Computed properties of CsPb2Cl5 (Immm)

The starting structure is a calculated one from the Alexandria database (agm003476821).

Method
We optimised the atoms and lattice with plane-wave r2SCAN in our DFT code, keeping the symmetry. For comparison we relaxed it with the hybrid HSE06 (our DFT code), PBEsol (our DFT code) and the machine-learned potential PET-OMAD-S+D3(BJ).

Computing times, on virtual CPUs of a shared Intel Xeon server
Method | k-points | One run
r2SCAN (our DFT code) | 5×5×5 | 55 s on 1 CPU
r2SCAN (VASP) | 5×5×5 | not given
PBEsol (our DFT code) | 5×5×5 | 37 s on 1 CPU
r2SCAN+rVV10 (our DFT code) | 5×5×5 | 47 s on 1 CPU
HSE06 (our DFT code) | 5×5×5 | 60 s on 4 CPUs
HSEsol (our DFT code) | 3×3×3 | 61 s on 1 CPU
PET-OMAD-S+D3(BJ) | n/a | under 1 s on 1 CPU
One run is the wall time to compute the 8-atom cell from scratch, at fixed geometry with those k-points, plus any analysis of its bands, orbitals and charges, which differs between methods.

Spin-orbit coupling is left out of the properties listed below, though the crystal holds Pb.

Structure
{"space_group": "Immm (No. 71)", "abc_angstrom": [4.366, 7.432, 15.444], "angles": [90, 90, 90], "sites": [["Cl", "2d", 0, 0.5, 0], ["Cl", "8l", 0, 0.2608, 0.3463], ["Cs", "2a", 0, 0, 0], ["Pb", "4j", 0, 0.5, 0.1805]]}

Pb has 7 Cl at 2.79 to 3.12 Å.

Properties
Property | r2SCAN | HSE06 | PBEsol | PET-OMAD-S+D3(BJ)
Band gap (eV) | 3.80 | 4.35 | 3.24 | n/a
Formation energy (eV/atom) | −1.637 | −1.471 | −1.431 | −1.499
Volume per atom (Å³) | 31.32 | 31.91 | 30.19 | 28.82
Bulk modulus (GPa) | n/a | n/a | 25 | 27
Harmonic-mean electron mass (m_e) | 0.467 | n/a | 0.430 | n/a
Harmonic-mean hole mass (m_e) | 1.89 | n/a | 1.69 | n/a
Shear modulus (GPa) | n/a | n/a | 10 | 11

In r2SCAN the gap is indirect; the valence edge is mainly Cl p; the conduction edge is mainly Pb p.

Experiment
A sample of this composition has been made, with a cell that fits I4/mcm (Stojkovski and Szafrański, 2024).

Stability
At 0 K, PBEsol finds no imaginary vibration at the zone centre.